Orthorhombic Y4RhTe3 from first principles

This crystal was derived from Y4IrTe3 (Cmmm) by rearranging the Te and Ir atoms into a pattern of space group P2/m, then replacing Ir by Rh.

How was it computed?
The geometry is from r2SCAN (VASP, 450 eV cutoff) under symmetry constraints. Values from PBEsol (VASP) and the machine-learned potential SevenNet-l3i5 follow a separate relaxation.

Computing times, on virtual CPUs of a shared Intel Xeon server
Method | k-points | One run
r2SCAN (VASP) | 6×6×9 | not given
r2SCAN (GPAW) | 6×6×9 | 11 min on 8 CPUs
PBEsol (VASP) | 6×6×9 | not given
OFR2 (VASP) | 6×6×9 | not given
SevenNet-l3i5 | n/a | under 1 s on 1 CPU
One run is the wall time to compute the 8-atom cell from scratch, at fixed geometry with those k-points, plus any analysis of its bands, orbitals and charges, which differs between methods.

The density of states is a broadened average over interpolated bands, and can be 20% or more from the value at the Fermi level itself.

Where are the atoms?
{"space_group": "Cmmm (No. 65)", "abc_angstrom": [8.853, 12.277, 4.203], "angles": [90, 90, 90], "sites": [["Y", "4i", 0, 0.2273, 0], ["Y", "4h", 0.2112, 0, 0.5], ["Te", "4f", 0.25, 0.25, 0.5], ["Te", "2b", 0, 0.5, 0], ["Rh", "2a", 0, 0, 0]]}

What does the calculation predict?
Formation energy (eV/atom): r2SCAN gives −1.388, PBEsol gives −1.197, SevenNet-l3i5 gives −1.200
Volume per atom (Å³): r2SCAN gives 28.55, PBEsol gives 27.29, SevenNet-l3i5 gives 29.23
Bulk modulus (GPa): SevenNet-l3i5 gives 49
Density of states at E_F (states/eV per atom): r2SCAN gives 0.67, PBEsol gives 0.68

It has no band gap in r2SCAN.

What is known of its stability?
At 0 K, SevenNet-l3i5 finds no imaginary vibration in a supercell of 16 atoms.